KLaBrCl3 (R3m)

This crystal was derived from RbLaCl4 (R-3m; itself made from SrCl2 by substitution) by replacing Rb by K, then replacing 25% of the Cl by Br in an ordered pattern.

We optimised the atoms and lattice with plane-wave PBE in Quantum ESPRESSO, keeping the symmetry. For comparison we relaxed it with the machine-learned potential PET-MAD-S 1.6+D3(BJ).

Computing times, on virtual CPUs of a shared server
Method | k-points | One run
PBE (Quantum ESPRESSO) | 6×6×6 | 3.7 min on 2 CPUs
PBE0@PBE (GPAW) | 4×4×4 | not given
PET-MAD-S 1.6+D3(BJ) | n/a | under 1 s on 1 CPU
One run is the wall time to compute the 6-atom cell from scratch, at fixed geometry with those k-points, plus any analysis of its bands, orbitals and charges, which differs between methods.

The formation energy's elemental references include the Br2 molecule.

The crystal is trigonal (R3m). Its primitive cell in JSON:
{"lattice_angstrom": [[-2.6051, -4.5121, 0.0], [-5.2102, 0.0, 0.0], [0.0, 3.0081, -8.2789]], "species": ["Br", "Cl", "Cl", "Cl", "K", "La"], "fractional": [[0.7258, 0.1371, 0.5887], [0.2211, 0.3895, 0.8316], [0.7756, 0.6122, 0.1634], [0.2762, 0.8619, 0.4143], [0.004, 0.998, 0.006], [0.9973, 0.5013, 0.496]]}

K has 1 Br at 3.46 and 7 Cl at 3.28 to 3.38 Å; La has 3 Br at 3.10 and 5 Cl at 2.75 to 3.08 Å.

Method | Band gap (eV) | Formation energy (eV/atom) | Volume per atom (Å³) | Bulk modulus (GPa)
PBE | 3.91 | −2.221 | 32.44 | n/a
PET-MAD-S 1.6+D3(BJ) | n/a | −2.590 | 31.03 | 24

In PBE the gap is direct; the valence edge is mainly Cl p and Br p; the conduction edge is mainly La f.

At 0 K, PET-MAD-S 1.6+D3(BJ) finds no imaginary vibration in a supercell of 48 atoms. Its PBE energy of mixing from KLaCl4 and KLaBr4 in the R-3m structure is +14 meV/atom.